Computed properties of Fe2PtNi5 (Pbam)

This crystal was built from Fe2PdNi5 (Pbam) by replacing Pd by Pt.

Method
VASP relaxed the cell in r2SCAN, with PBE PAW potentials (Fe, Ni, Pt), a 450 eV cutoff, Gaussian smearing of 0.1 eV. A copy was also relaxed with PBEsol (VASP) and the machine-learned potential MACE-MPA-0.

Computing times, on virtual CPUs of a shared Intel Xeon server
Method | k-points | One run
r2SCAN (VASP) | 7×3×9 | not given
PBEsol (VASP) | 7×3×9 | not given
MACE-MPA-0 | n/a | under 1 s on 1 CPU
PBEsol+DMFT (w2dynamics) | 10×8×4 | 25 min on 16 CPUs
One run is the wall time to compute the 16-atom cell from scratch, at fixed geometry with those k-points, plus any analysis of its bands, orbitals and charges, which differs between methods. DMFT's k-points and times are for primitive cells, which can have fewer atoms, and one run covers its bands and all the iterations of its loop.

r2SCAN tends to overstate a metal's moments. The density of states is a broadened average over interpolated bands, and can be 20% or more from the value at the Fermi level itself. The spins were started parallel, and another order may lie lower.

Structure
data_Fe2PtNi5
_symmetry_space_group_name_H-M 'Pbam'
_symmetry_Int_Tables_number 55
_cell_length_a 5.093
_cell_length_b 10.159
_cell_length_c 3.573
_cell_angle_alpha 90
_cell_angle_beta 90
_cell_angle_gamma 90
loop_
_atom_site_label
_atom_site_fract_x
_atom_site_fract_y
_atom_site_fract_z
Fe1 0.2406 0.1304 0
Ni1 0 0 0.5
Ni2 0.2575 0.3712 0
Ni3 0.0017 0.2476 0.5
Pt1 0 0.5 0.5

Properties
Property | Method and value
Formation energy (eV/atom) | r2SCAN gives −0.174, PBEsol gives −0.110, MACE-MPA-0 gives −0.124
Spin moment per atom (μB) | r2SCAN gives 1.28, PBEsol gives 1.18
Volume per atom (Å³) | r2SCAN gives 11.55, PBEsol gives 11.29, MACE-MPA-0 gives 11.85
Bulk modulus (GPa) | MACE-MPA-0 gives 214
Density of states within 0.4 eV of E_F (states/eV per atom) | r2SCAN gives 0.66, PBEsol gives 0.90

It has no band gap in r2SCAN, and the states at the Fermi level are mainly Ni d. Dynamical mean-field theory (PBEsol+DMFT in w2dynamics; U = 6.6 eV and J = 0.82 eV on Fe d; U = 8.5 eV and J = 0.93 eV on Ni d) describes the paramagnet at 600 K. Such results depend on U and J. The paramagnet is a bad metal, in which d electrons of Fe scatter too strongly to form quasiparticles, so it has no mass enhancement. It has unscreened d moments of up to 2.6 μB.

Stability
At 0 K, MACE-MPA-0 finds no imaginary vibration in a supercell of 64 atoms.